Relaxed structures: Au

Films of Au with (0001) faces were cut to different thicknesses. Each has the bulk's composition, and bare surfaces. The in-plane lattice was held at the bulk's, and all atoms relaxed.

The (0001) surface of Au (P63/mmc), 4.8 Å film, relaxed in PBEsol (Quantum ESPRESSO):
2
Lattice="2.8675 0 0 -1.4338 2.4833 0 0 0 15.3866" pbc="T T F"
Au 0 0 6.486
Au 1.434 0.828 8.9

The (0001) surface of Au (P63/mmc), 7.2 Å film, relaxed in PBEsol (Quantum ESPRESSO):
3
Lattice="2.8675 0 0 -1.4338 2.4833 0 0 0 17.7733" pbc="T T F"
Au 0 0 6.479
Au 1.434 0.828 8.887
Au 0 0 11.294

The (0001) surface of Au (P63/mmc), 11.9 Å film, relaxed in PBEsol (Quantum ESPRESSO):
5
Lattice="2.8675 0 0 -1.4338 2.4833 0 0 0 22.5465" pbc="T T F"
Au 0 0 6.503
Au 1.434 0.828 8.904
Au 0 0 11.273
Au 0 1.656 13.643
Au 0 0 16.043

The (0001) surface of Au (P63/mmc), 16.7 Å film, relaxed in PBEsol (Quantum ESPRESSO):
7
Lattice="2.8675 0 0 -1.4338 2.4833 0 0 0 27.3198" pbc="T T F"
Au 0 0 6.489
Au 1.434 0.828 8.902
Au 0 0 11.28
Au 0 1.656 13.66
Au 0 0 16.04
Au 1.434 0.828 18.417
Au 0 0 20.831
